Relaxed structures: BaGaAl

One point defect at a time was put into BaGaAl: Al vacancy; Ba interstitial. The perfect cell has 54 atoms. Its lattice was held, and the atoms relaxed.

BaGaAl (P3m1), relaxed in r2SCAN:
{"group": "P3m1", "cell": {"a": 4.471, "c": 5.201}, "sites": [["Al", "1b", "1/3", "2/3", 0.5001], ["Ba", "1a", 0, 0, 0], ["Ga", "1c", "2/3", "1/3", 0.4998]]}

BaGaAl (P3m1), relaxed in PBEsol:
{"group": "P3m1", "cell": {"a": 4.435, "c": 5.077}, "sites": [["Al", "1b", "1/3", "2/3", 0.4998], ["Ba", "1a", 0, 0, 0.9999], ["Ga", "1c", "2/3", "1/3", 0.5003]]}

A neutral Al vacancy in BaGaAl (P3m1), 54-atom cell, relaxed in r2SCAN:
{"group": "R3m", "cell": {"a": 13.414, "c": 31.206}, "sites": [["Al", "3a", 0, 0, 0.0291], ["Al", "3a", 0, 0, 0.3589], ["Al", "3a", 0, 0, 0.5279], ["Al", "3a", 0, 0, 0.6954], ["Al", "3a", 0, 0, 0.8608], ["Al", "18c", 0.0001, 0.3326, 0.0278], ["Al", "18c", 0.0044, 0.3359, 0.5278], ["Ba", "9b", 0.219, 0.1095, 0.4431], ["Ba", "9b", 0.2194, 0.1097, 0.114], ["Ba", "9b", 0.2195, 0.1098, 0.6124], ["Ba", "9b", 0.2201, 0.1101, 0.2749], ["Ba", "9b", 0.2207, 0.1103, 0.9444], ["Ba", "9b", 0.2221, 0.111, 0.7779], ["Ga", "9b", 0.0901, 0.545, 0.8611], ["Ga", "9b", 0.1094, 0.2187, 0.5277], ["Ga", "9b", 0.11, 0.2201, 0.861], ["Ga", "9b", 0.1102, 0.5551, 0.3619], ["Ga", "9b", 0.111, 0.222, 0.0283], ["Ga", "9b", 0.1111, 0.2221, 0.3599]]}

A neutral Al vacancy in BaGaAl (P3m1), 54-atom cell, relaxed in PBEsol:
{"group": "R3m", "cell": {"a": 13.306, "c": 30.462}, "sites": [["Al", "3a", 0, 0, 0.0287], ["Al", "3a", 0, 0, 0.3594], ["Al", "3a", 0, 0, 0.528], ["Al", "3a", 0, 0, 0.6952], ["Al", "3a", 0, 0, 0.8606], ["Al", "18c", 0.0001, 0.3326, 0.0277], ["Al", "18c", 0.004, 0.3358, 0.5278], ["Ba", "9b", 0.2193, 0.1096, 0.1137], ["Ba", "9b", 0.2197, 0.1098, 0.4433], ["Ba", "9b", 0.22, 0.11, 0.6123], ["Ba", "9b", 0.2202, 0.1101, 0.2752], ["Ba", "9b", 0.2206, 0.1103, 0.9443], ["Ba", "9b", 0.2221, 0.1111, 0.7779], ["Ga", "9b", 0.0946, 0.5473, 0.8612], ["Ga", "9b", 0.1096, 0.2191, 0.5278], ["Ga", "9b", 0.1101, 0.2202, 0.8609], ["Ga", "9b", 0.1102, 0.5551, 0.3618], ["Ga", "9b", 0.111, 0.2219, 0.0283], ["Ga", "9b", 0.1111, 0.2221, 0.36]]}

A neutral Ba interstitial in BaGaAl (P3m1), 54-atom cell, relaxed in r2SCAN:
{"group": "R3m", "cell": {"a": 13.414, "c": 31.206}, "sites": [["Al", "9b", 0.2183, 0.1091, 0.1426], ["Al", "9b", 0.2183, 0.1092, 0.6429], ["Al", "9b", 0.2187, 0.1093, 0.3042], ["Al", "9b", 0.2191, 0.1096, 0.4717], ["Al", "9b", 0.2221, 0.4441, 0.6397], ["Al", "9b", 0.2222, 0.1111, 0.808], ["Ba", "3a", 0, 0, 0.2228], ["Ba", "9b", 0.0633, 0.5317, 0.8908], ["Ba", "9b", 0.106, 0.553, 0.5572], ["Ba", "9b", 0.1061, 0.553, 0.7224], ["Ba", "9b", 0.107, 0.5535, 0.0566], ["Ba", "9b", 0.1091, 0.5546, 0.3922], ["Ba", "9b", 0.1106, 0.2211, 0.5569], ["Ga", "3a", 0, 0, 0.123], ["Ga", "3a", 0, 0, 0.3226], ["Ga", "3a", 0, 0, 0.471], ["Ga", "3a", 0, 0, 0.6428], ["Ga", "3a", 0, 0, 0.808], ["Ga", "3a", 0, 0, 0.9741], ["Ga", "18c", 0.0001, 0.3327, 0.4728], ["Ga", "18c", 0.0007, 0.3326, 0.6415]]}

A neutral Ba interstitial in BaGaAl (P3m1), 54-atom cell, relaxed in PBEsol:
{"group": "R3m", "cell": {"a": 13.306, "c": 30.462}, "sites": [["Al", "9b", 0.2171, 0.1086, 0.1435], ["Al", "9b", 0.2175, 0.1088, 0.3035], ["Al", "9b", 0.2182, 0.1091, 0.6431], ["Al", "9b", 0.2192, 0.1096, 0.4712], ["Al", "9b", 0.222, 0.444, 0.6392], ["Al", "9b", 0.2221, 0.111, 0.8087], ["Ba", "3a", 0, 0, 0.2231], ["Ba", "9b", 0.0637, 0.5318, 0.8907], ["Ba", "9b", 0.1052, 0.5526, 0.7223], ["Ba", "9b", 0.1053, 0.5527, 0.5573], ["Ba", "9b", 0.1054, 0.5527, 0.0566], ["Ba", "9b", 0.1088, 0.5544, 0.3924], ["Ba", "9b", 0.11, 0.2201, 0.5567], ["Ga", "3a", 0, 0, 0.1208], ["Ga", "3a", 0, 0, 0.325], ["Ga", "3a", 0, 0, 0.469], ["Ga", "3a", 0, 0, 0.6432], ["Ga", "3a", 0, 0, 0.8081], ["Ga", "3a", 0, 0, 0.9754], ["Ga", "18c", 0.0004, 0.3326, 0.6419], ["Ga", "18c", 0.0004, 0.3335, 0.139]]}
